Relaxed structures: SnPtS2Se2

One point defect at a time was put into SnPtS2Se2: S-on-Se antisite; Sn vacancy. The perfect cell has 24 atoms. Its lattice was held, and the atoms relaxed.

A neutral S-on-Se antisite in SnPtS2Se2 (P2/m), 24-atom cell, relaxed in PBE+D3(BJ) (VASP):
24
Lattice="-5.3677 0 -6.3497 5.4793 0 -6.4567 -5.4235 -7.4687 0.0535" pbc="T T T"
S -3.963 -5.618 -11.498
Se -1.356 0 -10.576
Se -1.304 -3.719 -10.549
Pt 0.072 -1.841 -9.589
Pt -5.352 -5.628 -9.535
S 1.331 0 -8.655
Se -3.916 -3.759 -8.599
S -6.726 -5.591 -7.567
S -1.265 -5.607 -7.645
S -1.303 -1.878 -7.62
Sn -5.355 -3.72 -6.351
Sn 0.069 -3.749 -6.404
Sn -5.356 0 -6.352
Sn 0.048 0 -6.426
S 1.405 -1.861 -5.196
S -4.018 -5.607 -5.143
S -4.019 -1.851 -5.094
Se -1.36 -3.75 -4.146
Se -1.373 0 -4.14
Pt -5.373 -5.598 -3.156
Pt 0.051 -1.87 -3.209
Se 1.46 0 -2.255
Se -3.972 -3.71 -2.196
S -1.321 -1.862 -1.242

A neutral Sn vacancy in SnPtS2Se2 (P2/m), 24-atom cell, spin-polarized, relaxed in PBE+D3(BJ) (VASP):
{"group": "C2/m", "cell": {"a": 10.848, "b": 14.937, "c": 8.314, "beta": 129.64}, "sites": [["Pt", "8j", 0.2323, 0.3746, 0.4924], ["S", "8j", 0.005, 0.1161, 0.799], ["S", "8j", 0.041, 0.3709, 0.8216], ["Se", "4i", 0.1502, 0.5, 0.6256], ["Se", "4i", 0.2021, 0, 0.6451], ["Se", "8j", 0.1908, 0.2441, 0.6467], ["Sn", "2b", 0, 0.5, 0], ["Sn", "4g", 0, 0.2409, 0]]}
